Relaxed structures: Ta4N5

In Ta4N5, one N atom in 20 (4-fold site) was replaced by C, P or As. All runs used one cell of 36 atoms, in which the atoms and the lattice relaxed.

Ta4N5 (I4/m), relaxed in optPBE-vdW (VASP):
{"group": "I4/m", "cell": {"a": 6.919, "c": 4.3}, "sites": [["N", "2a", 0, 0, 0], ["N", "8h", 0.0916, 0.6927, 0.5], ["Ta", "8h", 0.1052, 0.7167, 0]]}

C substituting for N (4-fold site) in Ta4N5 (I4/m), 1 in 20, relaxed in r2SCAN (VASP):
{"group": "I4/m", "cell": {"a": 9.767, "c": 8.517}, "sites": [["C", "2a", 0, 0, 0], ["N", "2b", 0, 0, 0.5], ["N", "4d", 0, 0.5, 0.25], ["N", "8h", 0.1058, 0.2992, 0.5], ["N", "8h", 0.109, 0.2993, 0], ["N", "16i", 0.1098, 0.7977, 0.2506], ["Ta", "8h", 0.0886, 0.8079, 0], ["Ta", "8h", 0.09, 0.8073, 0.5], ["Ta", "16i", 0.0879, 0.306, 0.2503]]}

C substituting for N (4-fold site) in Ta4N5 (I4/m), 1 in 20, relaxed in PBEsol (VASP):
{"group": "I4/m", "cell": {"a": 9.699, "c": 8.497}, "sites": [["C", "2a", 0, 0, 0], ["N", "2b", 0, 0, 0.5], ["N", "4d", 0, 0.5, 0.25], ["N", "8h", 0.1045, 0.3006, 0.5], ["N", "8h", 0.1077, 0.3006, 0], ["N", "16i", 0.1086, 0.7991, 0.2506], ["Ta", "8h", 0.0898, 0.8068, 0], ["Ta", "8h", 0.0913, 0.8067, 0.5], ["Ta", "16i", 0.0889, 0.3055, 0.2502]]}

C substituting for N (4-fold site) in Ta4N5 (I4/m), 1 in 20, relaxed in optPBE-vdW (VASP):
{"group": "I4/m", "cell": {"a": 9.824, "c": 8.58}, "sites": [["C", "2a", 0, 0, 0], ["N", "2b", 0, 0, 0.5], ["N", "4d", 0, 0.5, 0.25], ["N", "8h", 0.1052, 0.2999, 0.5], ["N", "8h", 0.1085, 0.2998, 0], ["N", "16i", 0.1093, 0.7984, 0.2506], ["Ta", "8h", 0.0891, 0.8075, 0], ["Ta", "8h", 0.0906, 0.8071, 0.5], ["Ta", "16i", 0.0884, 0.3059, 0.2503]]}

P substituting for N (4-fold site) in Ta4N5 (I4/m), 1 in 20, relaxed in r2SCAN (VASP):
{"group": "I4/m", "cell": {"a": 9.867, "c": 8.532}, "sites": [["N", "2b", 0, 0, 0.5], ["N", "4d", 0, 0.5, 0.25], ["N", "8h", 0.1016, 0.2948, 0.5], ["N", "8h", 0.1098, 0.3051, 0], ["N", "16i", 0.1119, 0.7954, 0.2531], ["P", "2a", 0, 0, 0], ["Ta", "8h", 0.0878, 0.8074, 0.5], ["Ta", "8h", 0.0962, 0.7871, 0], ["Ta", "16i", 0.087, 0.3075, 0.2459]]}

P substituting for N (4-fold site) in Ta4N5 (I4/m), 1 in 20, relaxed in PBEsol (VASP):
{"group": "I4/m", "cell": {"a": 9.797, "c": 8.512}, "sites": [["N", "2b", 0, 0, 0.5], ["N", "4d", 0, 0.5, 0.25], ["N", "8h", 0.0988, 0.2968, 0.5], ["N", "8h", 0.1077, 0.3059, 0], ["N", "16i", 0.1112, 0.7966, 0.2523], ["P", "2a", 0, 0, 0], ["Ta", "8h", 0.0902, 0.8068, 0.5], ["Ta", "8h", 0.0986, 0.7863, 0], ["Ta", "16i", 0.0875, 0.3066, 0.2464]]}

P substituting for N (4-fold site) in Ta4N5 (I4/m), 1 in 20, relaxed in optPBE-vdW (VASP):
{"group": "I4/m", "cell": {"a": 9.926, "c": 8.598}, "sites": [["N", "2b", 0, 0, 0.5], ["N", "4d", 0, 0.5, 0.25], ["N", "8h", 0.1003, 0.2957, 0.5], ["N", "8h", 0.1088, 0.3054, 0], ["N", "16i", 0.1117, 0.796, 0.2527], ["P", "2a", 0, 0, 0], ["Ta", "8h", 0.0888, 0.8072, 0.5], ["Ta", "8h", 0.0976, 0.7866, 0], ["Ta", "16i", 0.0871, 0.3071, 0.246]]}

As substituting for N (4-fold site) in Ta4N5 (I4/m), 1 in 20, relaxed in r2SCAN (VASP):
{"group": "I4/m", "cell": {"a": 9.91, "c": 8.538}, "sites": [["As", "2a", 0, 0, 0], ["N", "2b", 0, 0, 0.5], ["N", "4d", 0, 0.5, 0.25], ["N", "8h", 0.0984, 0.2931, 0.5], ["N", "8h", 0.1096, 0.3025, 0], ["N", "16i", 0.1133, 0.7938, 0.2537], ["Ta", "8h", 0.0881, 0.8075, 0.5], ["Ta", "8h", 0.0986, 0.7774, 0], ["Ta", "16i", 0.086, 0.3078, 0.2448]]}

As substituting for N (4-fold site) in Ta4N5 (I4/m), 1 in 20, relaxed in PBEsol (VASP):
{"group": "I4/m", "cell": {"a": 9.837, "c": 8.518}, "sites": [["As", "2a", 0, 0, 0], ["N", "2b", 0, 0, 0.5], ["N", "4d", 0, 0.5, 0.25], ["N", "8h", 0.0955, 0.2953, 0.5], ["N", "8h", 0.1073, 0.3037, 0], ["N", "16i", 0.1125, 0.795, 0.2527], ["Ta", "8h", 0.0906, 0.807, 0.5], ["Ta", "8h", 0.1012, 0.7778, 0], ["Ta", "16i", 0.0865, 0.3065, 0.2455]]}

As substituting for N (4-fold site) in Ta4N5 (I4/m), 1 in 20, relaxed in optPBE-vdW (VASP):
{"group": "I4/m", "cell": {"a": 9.969, "c": 8.605}, "sites": [["As", "2a", 0, 0, 0], ["N", "2b", 0, 0, 0.5], ["N", "4d", 0, 0.5, 0.25], ["N", "8h", 0.097, 0.2942, 0.5], ["N", "8h", 0.1085, 0.3032, 0], ["N", "16i", 0.1131, 0.7944, 0.2533], ["Ta", "8h", 0.0891, 0.8073, 0.5], ["Ta", "8h", 0.1002, 0.7775, 0], ["Ta", "16i", 0.0861, 0.3072, 0.245]]}
